Relaxed structures: Ru9Ir7

The amount of Ag in Ru9Ir7 was varied, by putting it in place of one Ru atom (site 1 of 9) in cells of 48 and 16 atoms. In each cell the atoms and the lattice relaxed.

Ru9Ir7 (P3m1), relaxed in PBEsol:
{"group": "P3m1", "cell": {"a": 2.706, "c": 34.443}, "sites": [["Ir", "1b", "1/3", "2/3", 0.1565], ["Ir", "1b", "1/3", "2/3", 0.6551], ["Ir", "1b", "1/3", "2/3", 0.7839], ["Ir", "1b", "1/3", "2/3", 0.9083], ["Ir", "1c", "2/3", "1/3", 0.3429], ["Ir", "1c", "2/3", "1/3", 0.5904], ["Ir", "1c", "2/3", "1/3", 0.7192], ["Ru", "1b", "1/3", "2/3", 0.0324], ["Ru", "1b", "1/3", "2/3", 0.2799], ["Ru", "1b", "1/3", "2/3", 0.4062], ["Ru", "1b", "1/3", "2/3", 0.528], ["Ru", "1c", "2/3", "1/3", 0.0932], ["Ru", "1c", "2/3", "1/3", 0.2195], ["Ru", "1c", "2/3", "1/3", 0.4671], ["Ru", "1c", "2/3", "1/3", 0.8457], ["Ru", "1c", "2/3", "1/3", 0.9715]]}

Ru9Ir7 (P3m1), relaxed in HSE06:
{"group": "P3m1", "cell": {"a": 2.699, "c": 34.373}, "sites": [["Ir", "1b", "1/3", "2/3", 0.1566], ["Ir", "1b", "1/3", "2/3", 0.6555], ["Ir", "1b", "1/3", "2/3", 0.7841], ["Ir", "1b", "1/3", "2/3", 0.9085], ["Ir", "1c", "2/3", "1/3", 0.3427], ["Ir", "1c", "2/3", "1/3", 0.5901], ["Ir", "1c", "2/3", "1/3", 0.7194], ["Ru", "1b", "1/3", "2/3", 0.0325], ["Ru", "1b", "1/3", "2/3", 0.2796], ["Ru", "1b", "1/3", "2/3", 0.4066], ["Ru", "1b", "1/3", "2/3", 0.5272], ["Ru", "1c", "2/3", "1/3", 0.0927], ["Ru", "1c", "2/3", "1/3", 0.2198], ["Ru", "1c", "2/3", "1/3", 0.467], ["Ru", "1c", "2/3", "1/3", 0.8456], ["Ru", "1c", "2/3", "1/3", 0.972]]}

Ag substituting for Ru (site 1 of 9) in Ru9Ir7 (P3m1), 3.7% Ag, relaxed in r2SCAN:
{"group": "P31m", "cell": {"a": 4.708, "c": 34.698}, "sites": [["Ag", "1a", 0, 0, 0.0323], ["Ir", "1a", 0, 0, 0.1571], ["Ir", "1a", 0, 0, 0.6548], ["Ir", "1a", 0, 0, 0.7831], ["Ir", "1a", 0, 0, 0.9077], ["Ir", "2b", "1/3", "2/3", 0.1579], ["Ir", "2b", "1/3", "2/3", 0.6548], ["Ir", "2b", "1/3", "2/3", 0.7832], ["Ir", "2b", "1/3", "2/3", 0.9069], ["Ir", "3c", 0, 0.3331, 0.5903], ["Ir", "3c", 0, 0.3335, 0.7186], ["Ir", "3c", 0, 0.3336, 0.3435], ["Ru", "1a", 0, 0, 0.2804], ["Ru", "1a", 0, 0, 0.4067], ["Ru", "1a", 0, 0, 0.5279], ["Ru", "2b", "1/3", "2/3", 0.0324], ["Ru", "2b", "1/3", "2/3", 0.2806], ["Ru", "2b", "1/3", "2/3", 0.4066], ["Ru", "2b", "1/3", "2/3", 0.5279], ["Ru", "3c", 0, "1/3", 0.4673], ["Ru", "3c", 0, 0.3334, 0.2205], ["Ru", "3c", 0, 0.3334, 0.8448], ["Ru", "3c", 0, 0.3386, 0.0957], ["Ru", "3c", 0, 0.3392, 0.9691]]}

Ag substituting for Ru (site 1 of 9) in Ru9Ir7 (P3m1), 3.7% Ag, relaxed in PBEsol:
{"group": "P31m", "cell": {"a": 4.689, "c": 34.567}, "sites": [["Ag", "1a", 0, 0, 0.0324], ["Ir", "1a", 0, 0, 0.1571], ["Ir", "1a", 0, 0, 0.6548], ["Ir", "1a", 0, 0, 0.7832], ["Ir", "1a", 0, 0, 0.9078], ["Ir", "2b", "1/3", "2/3", 0.1578], ["Ir", "2b", "1/3", "2/3", 0.6548], ["Ir", "2b", "1/3", "2/3", 0.7832], ["Ir", "2b", "1/3", "2/3", 0.907], ["Ir", "3c", 0, 0.3332, 0.5903], ["Ir", "3c", 0, 0.3335, 0.7187], ["Ir", "3c", 0, 0.3336, 0.3435], ["Ru", "1a", 0, 0, 0.2804], ["Ru", "1a", 0, 0, 0.4065], ["Ru", "1a", 0, 0, 0.5279], ["Ru", "2b", "1/3", "2/3", 0.0324], ["Ru", "2b", "1/3", "2/3", 0.2806], ["Ru", "2b", "1/3", "2/3", 0.4065], ["Ru", "2b", "1/3", "2/3", 0.5279], ["Ru", "3c", 0, 0.3333, 0.4673], ["Ru", "3c", 0, 0.3333, 0.2204], ["Ru", "3c", 0, 0.3335, 0.8449], ["Ru", "3c", 0, 0.3383, 0.0956], ["Ru", "3c", 0, 0.3387, 0.9692]]}

Ag substituting for Ru (site 1 of 9) in Ru9Ir7 (P3m1), 3.7% Ag, relaxed in HSE06:
{"group": "P31m", "cell": {"a": 4.679, "c": 34.471}, "sites": [["Ag", "1a", 0, 0, 0.0324], ["Ir", "1a", 0, 0, 0.157], ["Ir", "1a", 0, 0, 0.6547], ["Ir", "1a", 0, 0, 0.7836], ["Ir", "1a", 0, 0, 0.9081], ["Ir", "2b", "1/3", "2/3", 0.158], ["Ir", "2b", "1/3", "2/3", 0.6548], ["Ir", "2b", "1/3", "2/3", 0.7836], ["Ir", "2b", "1/3", "2/3", 0.907], ["Ir", "3c", 0, 0.3331, 0.5899], ["Ir", "3c", 0, 0.3335, 0.3434], ["Ir", "3c", 0, 0.3336, 0.7187], ["Ru", "1a", 0, 0, 0.2802], ["Ru", "1a", 0, 0, 0.4068], ["Ru", "1a", 0, 0, 0.5275], ["Ru", "2b", "1/3", "2/3", 0.0325], ["Ru", "2b", "1/3", "2/3", 0.2804], ["Ru", "2b", "1/3", "2/3", 0.4067], ["Ru", "2b", "1/3", "2/3", 0.5274], ["Ru", "3c", 0, 0.3333, 0.845], ["Ru", "3c", 0, 0.3333, 0.2206], ["Ru", "3c", 0, 0.3334, 0.4672], ["Ru", "3c", 0, 0.3393, 0.0958], ["Ru", "3c", 0, 0.3397, 0.969]]}

Ag substituting for Ru (site 1 of 9) in Ru9Ir7 (P3m1), 11.1% Ag, relaxed in r2SCAN:
16
Lattice="2.7209 0 0 -1.3604 2.3564 0 0 0 35.0623" pbc="T T T"
Ag 0 1.571 1.136
Ru 1.36 0.785 3.563
Ir 0 1.571 5.67
Ru 1.36 0.785 7.855
Ru 0 1.571 9.942
Ir 1.36 0.785 12.122
Ru 0 1.571 14.307
Ru 1.36 0.785 16.411
Ru 0 1.571 18.514
Ir 1.36 0.785 20.672
Ir 0 1.571 22.902
Ir 1.36 0.785 25.116
Ir 0 1.571 27.362
Ru 1.36 0.785 29.494
Ir 0 1.571 31.666
Ru 1.36 0.785 33.766

Ag substituting for Ru (site 1 of 9) in Ru9Ir7 (P3m1), 11.1% Ag, relaxed in PBEsol:
16
Lattice="2.7097 0 0 -1.3549 2.3467 0 0 0 34.8797" pbc="T T T"
Ag 0 1.564 1.131
Ru 1.355 0.782 3.52
Ir 0 1.564 5.621
Ru 1.355 0.782 7.796
Ru 0 1.564 9.879
Ir 1.355 0.782 12.048
Ru 0 1.564 14.222
Ru 1.355 0.782 16.321
Ru 0 1.564 18.418
Ir 1.355 0.782 20.567
Ir 0 1.564 22.789
Ir 1.355 0.782 24.996
Ir 0 1.564 27.232
Ru 1.355 0.782 29.36
Ir 0 1.564 31.522
Ru 1.355 0.782 33.617

Ag substituting for Ru (site 1 of 9) in Ru9Ir7 (P3m1), 11.1% Ag, relaxed in HSE06:
16
Lattice="2.7027 0 0 -1.3514 2.3406 0 0 0 34.9276" pbc="T T T"
Ag 0 1.56 1.131
Ru 1.351 0.78 3.579
Ir 0 1.56 5.673
Ru 1.351 0.78 7.854
Ru 0 1.56 9.909
Ir 1.351 0.78 12.09
Ru 0 1.56 14.273
Ru 1.351 0.78 16.348
Ru 0 1.56 18.422
Ir 1.351 0.78 20.576
Ir 0 1.56 22.813
Ir 1.351 0.78 25.01
Ir 0 1.56 27.25
Ru 1.351 0.78 29.363
Ir 0 1.56 31.522
Ru 1.351 0.78 33.607
